Crystal record: ScAgSSe (Cm)

The starting structure is a calculated one from the Alexandria database (agm005196467).

How was it computed?
r2SCAN: meta-GGA DFT (VASP), gave the structure
HSE06: hybrid DFT (VASP), at the r2SCAN geometry
PBEsol: plane-wave DFT (Quantum ESPRESSO), relaxed for itself

Computing times, on virtual CPUs of a shared Intel Xeon server
Method | k-points | One run
r2SCAN (VASP) | 9×9×5 | not given
PBEsol (Quantum ESPRESSO) | 9×9×5 | 3.1 min on 2 CPUs
revTPSS (VASP) | 9×9×5 | not given
PBE0 (VASP) | 5×5×3 | not given
HSE06 (VASP) | 5×5×3 | not given
One run is the wall time to compute the 4-atom cell from scratch, at fixed geometry with those k-points, plus any analysis of its bands, orbitals and charges, which differs between methods.

The formation energy's elemental references include the S8 molecule.

Where are the atoms?
The crystal is monoclinic (Cm). Its primitive cell in extended XYZ format, in Å:
4
Lattice="-0.3118 3.3281 -1.8992 -0.3118 3.3281 1.8992 6.594 -0.0311 0" pbc="T T T"
S 1.478 3.854 0
Sc 2.636 6.174 0
Se 4.635 1.887 0
Ag -0.619 6.651 0

What does the calculation predict?
Property | Method and value
Band gap (eV) | r2SCAN gives 1.05, HSE06 gives 1.63, PBEsol gives 0.46
Formation energy (eV/atom) | r2SCAN gives −1.353, PBEsol gives −1.176
Volume per atom (Å³) | r2SCAN gives 20.83, PBEsol gives 19.81
Bulk modulus (GPa) | PBEsol gives 72
Harmonic-mean electron mass (m_e) | r2SCAN gives 0.504, PBEsol gives 0.404
Harmonic-mean hole mass (m_e) | r2SCAN gives 0.34, PBEsol gives 0.27

In r2SCAN the gap is indirect; the valence edge is mainly Se p, S p and Ag d; the conduction edge is mainly Sc d. PBE0 typically makes a semiconductor's gap 0.5 eV too wide. The hybrid PBE0 in the program VASP disagrees on the band gap, giving 2.32 eV.

What is known of its stability?
At 0 K, r2SCAN finds no imaginary vibration at the zone centre, though the machine-learned potential MACE-MPA-0 finds almost no stiffness against one strain.